Relaxed structures: HfCoPt6

In HfCoPt6, one Co atom in 4 was replaced by Ni, Ga or Au. All runs used one cell of 32 atoms, in which the atoms and the lattice relaxed.

Ni substituting for Co in HfCoPt6 (P4/mmm), 1 in 4, spin-polarized, relaxed in PBEsol:
{"group": "I4/mmm", "cell": {"a": 5.54, "c": 31.23}, "sites": [["Co", "2b", 0, 0, 0.5], ["Co", "4e", 0, 0, 0.25], ["Hf", "4e", 0, 0, 0.1249], ["Hf", "4e", 0, 0, 0.3756], ["Ni", "2a", 0, 0, 0], ["Pt", "4c", 0, 0.5, 0], ["Pt", "4d", 0, 0.5, 0.25], ["Pt", "8g", 0, 0.5, 0.1251], ["Pt", "16m", 0.2499, 0.2499, 0.4392], ["Pt", "16m", 0.25, 0.25, 0.3106]]}

Ga substituting for Co in HfCoPt6 (P4/mmm), 1 in 4, spin-polarized, relaxed in PBEsol:
{"group": "I4/mmm", "cell": {"a": 5.555, "c": 31.254}, "sites": [["Co", "2b", 0, 0, 0.5], ["Co", "4e", 0, 0, 0.2499], ["Ga", "2a", 0, 0, 0], ["Hf", "4e", 0, 0, 0.1256], ["Hf", "4e", 0, 0, 0.3748], ["Pt", "4c", 0, 0.5, 0], ["Pt", "4d", 0, 0.5, 0.25], ["Pt", "8g", 0, 0.5, 0.1254], ["Pt", "16m", 0.2488, 0.2488, 0.4385], ["Pt", "16m", 0.2498, 0.2498, 0.3104]]}

Au substituting for Co in HfCoPt6 (P4/mmm), 1 in 4, spin-polarized, relaxed in PBEsol:
{"group": "I4/mmm", "cell": {"a": 5.563, "c": 31.368}, "sites": [["Au", "2a", 0, 0, 0], ["Co", "2b", 0, 0, 0.5], ["Co", "4e", 0, 0, 0.2501], ["Hf", "4e", 0, 0, 0.1255], ["Hf", "4e", 0, 0, 0.3742], ["Pt", "4c", 0, 0.5, 0], ["Pt", "4d", 0, 0.5, 0.25], ["Pt", "8g", 0, 0.5, 0.1263], ["Pt", "16m", 0.2462, 0.2462, 0.4371], ["Pt", "16m", 0.2496, 0.2496, 0.19]]}
